Relaxed structures: Ga8AsSb7

One point defect at a time was put into Ga8AsSb7: As-on-Ga antisite (site 2 of 4); Sb-on-Ga antisite (site 2 of 4); Sb vacancy (site 1 of 3). The perfect cell has 32 atoms. Its lattice was held, and the atoms relaxed.

Ga8AsSb7 (P2), relaxed in r2SCAN (VASP):
{"group": "P2", "cell": {"a": 8.604, "b": 6.065, "c": 9.607, "beta": 116.6}, "sites": [["As", "1c", 0.5, 0.251, 0], ["Ga", "1b", 0, 0.504, 0.5], ["Ga", "1d", 0.5, 0.5041, 0.5], ["Ga", "2e", 0.1238, 0.9918, 0.2479], ["Ga", "2e", 0.2613, 0.487, 0], ["Ga", "2e", 0.3807, 0.0164, 0.7614], ["Sb", "1a", 0, 0.2491, 0], ["Sb", "2e", 0.1324, 0.7502, 0.7538], ["Sb", "2e", 0.2496, 0.2502, 0.4992], ["Sb", "2e", 0.3784, 0.7502, 0.2461]]}

Ga8AsSb7 (P2), relaxed in PBEsol (VASP):
{"group": "P2", "cell": {"a": 8.584, "b": 6.049, "c": 9.58, "beta": 116.62}, "sites": [["As", "1c", 0.5, 0.7488, 0], ["Ga", "1b", 0, 0.4959, 0.5], ["Ga", "1d", 0.5, 0.4959, 0.5], ["Ga", "2e", 0.1241, 0.0083, 0.2479], ["Ga", "2e", 0.2614, 0.5132, 0], ["Ga", "2e", 0.3806, 0.9833, 0.7614], ["Sb", "1a", 0, 0.7504, 0], ["Sb", "2e", 0.1324, 0.2498, 0.7539], ["Sb", "2e", 0.2495, 0.7501, 0.499], ["Sb", "2e", 0.3787, 0.2498, 0.2461]]}

A neutral As-on-Ga antisite (site 2 of 4) in Ga8AsSb7 (P2), 32-atom cell, relaxed in r2SCAN (VASP):
32
Lattice="4.3022 -8.5896 0 8.6045 0 6.0653 -8.6045 0 6.0653" pbc="T T T"
Sb 0 0 1.504
Ga 6.54 -8.582 2.947
Ga -2.237 -0.007 2.947
Ga -2.163 -4.301 3.069
As 2.151 -4.295 3.055
Ga 6.465 -4.289 3.069
Sb -2.094 -6.491 4.534
Sb 6.491 -6.477 4.542
Sb -2.189 -2.112 4.542
Sb 6.396 -2.099 4.534
Sb 2.108 -6.572 4.634
Sb 2.194 -2.017 4.634
Ga -4.29 -6.478 5.989
Ga 4.324 -6.462 6.044
Ga -0.022 -2.128 6.044
Ga 8.592 -2.112 5.989
Ga 8.599 -6.571 6.145
Ga -4.296 -2.019 6.145
Ga -0.026 -6.547 6.184
Ga 4.328 -2.042 6.184
Sb -4.208 -4.293 7.498
Sb 8.51 -4.296 7.498
Sb -0.001 -4.293 7.59
Sb 4.303 -4.297 7.59
As -4.314 0 7.597
Sb 0 0 7.595
As 4.314 0 7.597
Ga 2.045 -8.574 9.016
Ga 2.258 -0.015 9.016
Ga 2.151 -4.295 9.123
Sb 2.104 -6.471 10.618
Sb 2.198 -2.118 10.618

A neutral As-on-Ga antisite (site 2 of 4) in Ga8AsSb7 (P2), 32-atom cell, relaxed in PBEsol (VASP):
32
Lattice="4.292 -8.5645 0 8.584 0 6.0488 -8.584 0 6.0488" pbc="T T T"
Sb 0 0 1.503
Ga 6.526 -8.557 2.937
Ga -2.234 -0.008 2.937
As 2.146 -4.282 3.044
Ga -2.155 -4.287 3.067
Ga 6.447 -4.277 3.067
Sb -2.086 -6.474 4.524
Sb 6.48 -6.462 4.533
Sb -2.188 -2.103 4.533
Sb 6.378 -2.091 4.524
Sb 2.101 -6.548 4.619
Sb 2.191 -2.016 4.619
Ga -4.281 -6.464 5.967
Ga 4.315 -6.442 6.024
Ga -0.023 -2.123 6.024
Ga 8.573 -2.101 5.967
Ga 8.58 -6.548 6.13
Ga -4.288 -2.016 6.13
Ga -0.027 -6.524 6.172
Ga 4.319 -2.04 6.172
Sb -4.199 -4.287 7.477
Sb 8.491 -4.277 7.477
Sb -0.005 -4.276 7.571
Sb 4.297 -4.288 7.571
As -4.302 0 7.575
Sb 0 0 7.573
As 4.302 0 7.575
Ga 2.04 -8.549 8.989
Ga 2.252 -0.015 8.989
Ga 2.146 -4.282 9.096
Sb 2.096 -6.452 10.587
Sb 2.196 -2.112 10.587

A neutral Sb-on-Ga antisite (site 2 of 4) in Ga8AsSb7 (P2), 32-atom cell, relaxed in r2SCAN (VASP):
32
Lattice="4.3022 -8.5896 0 8.6045 0 6.0653 -8.6045 0 6.0653" pbc="T T T"
Sb 0 0 1.49
Ga 6.528 -8.555 2.934
Ga -2.226 -0.034 2.934
Ga -2.199 -4.312 3.082
Sb 2.151 -4.295 3.057
Ga 6.501 -4.277 3.082
Sb -2.078 -6.511 4.518
Sb 6.49 -6.469 4.534
Sb -2.187 -2.121 4.534
Sb 6.38 -2.078 4.518
Sb 2.117 -6.698 4.717
Sb 2.186 -1.891 4.717
Ga -4.275 -6.501 5.954
Ga 8.577 -2.088 5.954
Ga 8.589 -6.587 6.134
Ga 4.35 -6.473 6.068
Ga -0.048 -2.116 6.068
Ga -4.287 -2.002 6.134
Ga -0.044 -6.559 6.206
Ga 4.347 -2.031 6.206
Sb -4.082 -4.3 7.416
Sb 8.384 -4.289 7.416
As 8.627 -8.587 7.607
Sb 0.013 -4.293 7.589
Sb 4.29 -4.296 7.589
As -4.324 -0.003 7.607
Sb 0 0 7.624
Ga 2.034 -8.55 9.017
Ga 2.269 -0.039 9.017
Ga 2.151 -4.295 9.122
Sb 2.099 -6.461 10.623
Sb 2.203 -2.128 10.623

A neutral Sb-on-Ga antisite (site 2 of 4) in Ga8AsSb7 (P2), 32-atom cell, relaxed in PBEsol (VASP):
32
Lattice="4.292 -8.5645 0 8.584 0 6.0488 -8.584 0 6.0488" pbc="T T T"
Sb 0 0 1.492
Ga 6.517 -8.534 2.919
Ga -2.225 -0.03 2.919
Sb 2.146 -4.282 3.033
Ga -2.19 -4.295 3.08
Ga 6.482 -4.27 3.08
Sb -2.074 -6.487 4.511
Sb 6.479 -6.459 4.526
Sb -2.187 -2.106 4.526
Sb 6.366 -2.077 4.511
Sb 2.11 -6.663 4.696
Sb 2.182 -1.901 4.696
Ga -4.272 -6.486 5.937
Ga 8.564 -2.079 5.937
Ga 4.342 -6.453 6.05
Ga -0.05 -2.112 6.05
Ga 8.573 -6.576 6.117
Ga -4.281 -1.988 6.117
Ga -0.048 -6.527 6.19
Ga 4.34 -2.037 6.19
Sb -4.072 -4.287 7.396
Sb 8.364 -4.278 7.396
As -0.014 -8.561 7.586
Sb 0.007 -4.275 7.573
Sb 4.285 -4.289 7.573
Sb 0 0 7.605
As 4.306 -0.003 7.586
Ga 2.031 -8.531 8.994
Ga 2.261 -0.034 8.994
Ga 2.146 -4.282 9.096
Sb 2.091 -6.444 10.592
Sb 2.201 -2.121 10.592

A neutral Sb vacancy (site 1 of 3) in Ga8AsSb7 (P2), 32-atom cell, relaxed in r2SCAN (VASP):
31
Lattice="4.3022 -8.5896 0 8.6045 0 6.0653 -8.6045 0 6.0653" pbc="T T T"
Sb 4.143 -8.391 1.23
Ga 6.366 -8.508 2.805
Ga -2.242 -0.025 2.909
Ga 2.146 -4.276 3.032
Sb 2.095 -6.482 4.538
Sb 6.466 -6.503 4.548
Sb -2.097 -2.173 4.543
Sb 2.093 -2.05 4.53
Sb -2.118 -6.445 4.552
Sb 6.369 -2.142 4.556
Ga -4.643 -6.087 5.547
Ga 8.913 -6.883 5.677
Ga 8.615 -2.127 6.001
Ga 4.276 -6.527 6.093
Ga -0.004 -6.477 6.227
Ga 0.004 -2.134 6.25
Ga 4.245 -2.112 6.17
Ga -4.251 -1.973 6.191
Sb 8.762 -4.466 7.321
Sb -4.276 -4.263 7.545
As 4.294 -0.033 7.535
Sb 4.324 -4.351 7.625
As -0.042 -8.52 7.65
Sb 4.083 -8.526 7.834
Sb 0.263 -4.367 7.846
Ga 6.522 -8.566 8.984
Ga 6.631 -4.359 8.98
Ga -2.098 -4.328 9.092
Ga 1.679 -8.277 9.537
Ga 2.561 -4.644 9.644
Sb 2.256 -2.123 10.614

A neutral Sb vacancy (site 1 of 3) in Ga8AsSb7 (P2), 32-atom cell, relaxed in PBEsol (VASP):
31
Lattice="4.292 -8.5645 0 8.584 0 6.0488 -8.584 0 6.0488" pbc="T T T"
Sb 4.134 -8.368 1.221
Ga 6.36 -8.465 2.796
Ga -2.232 -0.031 2.905
Ga 2.137 -4.254 3.028
Sb 2.089 -6.462 4.526
Sb -2.09 -2.18 4.53
Sb 6.351 -2.113 4.526
Sb 2.086 -2.028 4.519
Sb 6.476 -6.472 4.552
Sb -2.136 -6.434 4.553
Ga -4.68 -6.111 5.532
Ga 8.951 -6.833 5.649
Ga 8.598 -2.125 5.966
Ga 4.272 -6.505 6.075
Ga -0.009 -6.457 6.211
Ga 0.005 -2.126 6.246
Ga 4.238 -2.097 6.158
Ga -4.244 -1.975 6.171
Sb 8.743 -4.456 7.29
Sb -4.275 -4.27 7.514
As 4.292 -0.01 7.507
As -0.025 -8.495 7.633
Sb 4.287 -4.338 7.614
Sb 4.063 -8.494 7.828
Sb 0.274 -4.354 7.836
Ga 6.607 -4.361 8.947
Ga 6.51 -8.54 8.957
Ga -2.097 -4.312 9.062
Ga 1.697 -8.193 9.525
Ga 2.521 -4.7 9.638
Sb 2.254 -2.144 10.559
